Relaxed structures: GeSe

In GeSe, one Ge atom in 16 was replaced by Mn, Fe or Co. All runs used one cell of 32 atoms, in which the atoms and the lattice relaxed.

Mn substituting for Ge in GeSe (Pnma), 1 in 16, spin-polarized, relaxed in r2SCAN+rVV10:
32
Lattice="0.0186 0 -8.9051 0.0093 -7.63 -4.4525 -11.1079 0 0.0229" pbc="T T T"
Ge -4.128 -6.676 -11.608
Se -9.521 -4.798 -11.263
Se -1.619 -6.676 -11.111
Ge -7.043 -4.774 -10.667
Ge -1.375 -4.778 -9.407
Ge -1.406 -0.959 -9.378
Se -7.234 -6.676 -8.953
Se -3.886 -4.772 -8.88
Se -7.221 -2.909 -8.91
Se -3.881 -0.965 -8.853
Ge -9.703 -6.676 -8.321
Ge -9.722 -2.901 -8.333
Ge -4.151 -6.676 -7.196
Ge -4.134 -2.88 -7.168
Se -9.53 -0.925 -6.81
Se -1.659 -6.676 -6.622
Se -1.631 -2.874 -6.63
Se -9.424 -4.853 -6.549
Ge -7.052 -0.948 -6.214
Ge -6.887 -4.738 -6.138
Ge -1.384 -0.944 -4.954
Ge -1.415 -4.764 -4.925
Se -6.963 -6.676 -4.493
Se -7.23 -2.814 -4.458
Se -3.89 -4.757 -4.401
Se -3.896 -0.951 -4.428
Mn -9.449 -6.676 -4.132
Ge -9.731 -2.821 -3.88
Ge -4.144 -2.842 -2.715
Se -1.64 -2.848 -2.177
Se -9.433 -0.87 -2.096
Ge -6.896 -0.984 -1.686

Mn substituting for Ge in GeSe (Pnma), 1 in 16, spin-polarized, relaxed in rVV10:
32
Lattice="0.0016 0 -8.7922 0.0008 -7.9238 -4.3961 -11.4273 0 0.0008" pbc="T T T"
Ge -4.212 -6.933 -11.535
Se -1.617 -6.933 -11.128
Se -9.843 -5.012 -11.034
Ge -7.281 -4.967 -10.474
Ge -1.469 -4.964 -9.37
Ge -1.51 -1.001 -9.32
Se -4.06 -4.961 -8.904
Se -4.072 -1.004 -8.883
Se -7.423 -6.933 -8.711
Se -7.41 -3.023 -8.685
Ge -9.98 -6.933 -8.168
Ge -9.989 -3.005 -8.181
Ge -4.239 -6.933 -7.161
Ge -4.229 -2.988 -7.152
Se -1.67 -6.933 -6.663
Se -1.648 -2.976 -6.689
Se -9.843 -0.931 -6.638
Se -9.765 -5.055 -6.327
Ge -7.282 -0.976 -6.078
Ge -7.153 -4.921 -6.021
Ge -1.47 -0.979 -4.974
Ge -1.511 -4.941 -4.924
Se -4.072 -4.939 -4.487
Se -4.061 -0.982 -4.508
Se -7.147 -6.933 -4.329
Se -7.411 -2.92 -4.289
Mn -9.638 -6.933 -3.976
Ge -9.99 -2.937 -3.784
Ge -4.229 -2.955 -2.756
Se -1.649 -2.967 -2.293
Se -9.766 -0.888 -1.931
Ge -7.154 -1.022 -1.625

Fe substituting for Ge in GeSe (Pnma), 1 in 16, spin-polarized, relaxed in r2SCAN+rVV10:
32
Lattice="0.0129 0 -9.0835 0.0065 -7.6087 -4.5418 -11.0174 0 0.0163" pbc="T T T"
Fe -9.2 -6.658 -12.776
Ge -4.108 -6.658 -11.887
Se -9.427 -4.702 -11.401
Se -1.612 -6.658 -11.325
Ge -6.931 -4.746 -10.816
Ge -1.373 -4.758 -9.623
Ge -1.369 -0.948 -9.608
Se -7.163 -6.658 -9.121
Se -3.871 -4.758 -9.052
Se -7.158 -2.852 -9.111
Se -3.852 -0.956 -9.041
Ge -9.644 -6.658 -8.529
Ge -9.665 -2.889 -8.54
Ge -4.132 -6.658 -7.357
Ge -4.125 -2.86 -7.35
Se -9.434 -1.005 -6.859
Se -1.647 -6.658 -6.771
Se -9.382 -4.783 -6.817
Se -1.635 -2.864 -6.766
Ge -6.884 -4.714 -6.317
Ge -6.937 -0.96 -6.274
Ge -1.375 -4.758 -5.066
Ge -1.379 -0.948 -5.081
Se -7.031 -6.658 -4.678
Se -7.165 -2.855 -4.569
Se -3.858 -4.75 -4.499
Se -3.877 -0.949 -4.51
Ge -9.671 -2.818 -3.999
Ge -4.132 -2.846 -2.809
Se -9.389 -0.924 -2.275
Se -1.641 -2.843 -2.224
Ge -6.89 -0.993 -1.775

Fe substituting for Ge in GeSe (Pnma), 1 in 16, spin-polarized, relaxed in rVV10:
32
Lattice="0.0012 0 -9.0111 0.0006 -7.8789 -4.5056 -11.2957 0 0.0015" pbc="T T T"
Fe -9.378 -6.894 -12.581
Ge -4.205 -6.894 -11.844
Se -1.625 -6.894 -11.364
Se -9.706 -4.904 -11.252
Ge -7.125 -4.928 -10.688
Ge -1.442 -4.932 -9.61
Ge -1.442 -0.989 -9.562
Se -4.014 -4.932 -9.079
Se -4.01 -0.991 -9.077
Se -7.324 -2.959 -8.955
Se -7.324 -6.894 -8.943
Ge -9.893 -6.894 -8.416
Ge -9.908 -2.992 -8.449
Ge -4.207 -6.894 -7.328
Ge -4.217 -2.96 -7.34
Se -1.646 -6.894 -6.802
Se -1.652 -2.96 -6.82
Se -9.671 -4.944 -6.667
Se -9.706 -1.006 -6.746
Ge -7.101 -4.878 -6.243
Ge -7.125 -0.981 -6.183
Ge -1.442 -4.921 -5.056
Ge -1.442 -0.977 -5.104
Se -7.193 -6.894 -4.56
Se -4.011 -4.918 -4.572
Se -4.014 -0.978 -4.573
Se -7.325 -2.95 -4.449
Ge -9.909 -2.918 -3.944
Ge -4.218 -2.949 -2.835
Se -1.652 -2.949 -2.315
Se -9.671 -0.965 -2.161
Ge -7.102 -1.031 -1.737

Co substituting for Ge in GeSe (Pnma), 1 in 16, spin-polarized, relaxed in r2SCAN+rVV10:
32
Lattice="0.0008 0 -9.0861 0.0004 -7.5952 -4.543 -11.0055 0 0.001" pbc="T T T"
Co -9.222 -6.646 -12.792
Ge -4.119 -6.646 -11.875
Se -9.42 -4.723 -11.43
Se -1.623 -6.646 -11.331
Ge -6.927 -4.727 -10.837
Ge -1.375 -4.75 -9.626
Ge -1.39 -0.944 -9.613
Se -7.152 -6.646 -9.152
Se -3.874 -4.746 -9.056
Se -7.162 -2.845 -9.129
Se -3.87 -0.951 -9.038
Ge -9.632 -6.646 -8.558
Ge -9.661 -2.87 -8.554
Ge -4.147 -6.646 -7.366
Ge -4.132 -2.857 -7.348
Se -9.42 -0.974 -6.887
Se -1.662 -6.646 -6.777
Se -9.377 -4.774 -6.841
Se -1.638 -2.86 -6.767
Ge -6.882 -4.715 -6.321
Ge -6.927 -0.97 -6.294
Ge -1.39 -4.752 -5.07
Ge -1.375 -0.946 -5.083
Se -7.086 -6.646 -4.678
Se -7.163 -2.852 -4.586
Se -3.87 -4.745 -4.495
Se -3.875 -0.95 -4.513
Ge -9.662 -2.826 -4.011
Ge -4.132 -2.84 -2.805
Se -9.378 -0.923 -2.298
Se -1.639 -2.836 -2.224
Ge -6.883 -0.981 -1.778

Co substituting for Ge in GeSe (Pnma), 1 in 16, spin-polarized, relaxed in rVV10:
32
Lattice="-0.0202 0 -8.9891 -0.0101 -7.8705 -4.4946 -11.2896 0 -0.0246" pbc="T T T"
Co -9.478 -6.887 -12.622
Ge -4.218 -6.887 -11.806
Se -1.631 -6.887 -11.36
Se -9.712 -4.937 -11.253
Ge -7.145 -4.911 -10.69
Ge -1.443 -4.926 -9.6
Ge -1.481 -0.989 -9.552
Se -4.022 -4.925 -9.076
Se -4.048 -0.986 -9.063
Se -7.323 -6.887 -8.957
Se -7.337 -2.96 -8.942
Ge -9.887 -6.887 -8.417
Ge -9.916 -2.974 -8.424
Ge -4.231 -6.887 -7.331
Ge -4.234 -2.961 -7.331
Se -1.668 -6.887 -6.801
Se -1.662 -2.957 -6.82
Se -9.701 -0.966 -6.758
Se -9.674 -4.949 -6.653
Ge -7.103 -4.885 -6.213
Ge -7.134 -0.992 -6.196
Ge -1.471 -4.914 -5.058
Ge -1.433 -0.977 -5.105
Se -4.038 -4.917 -4.568
Se -4.012 -0.978 -4.582
Se -7.274 -6.887 -4.524
Se -7.327 -2.943 -4.448
Ge -9.906 -2.929 -3.93
Ge -4.223 -2.942 -2.836
Se -1.652 -2.946 -2.326
Se -9.664 -0.954 -2.158
Ge -7.093 -1.018 -1.719
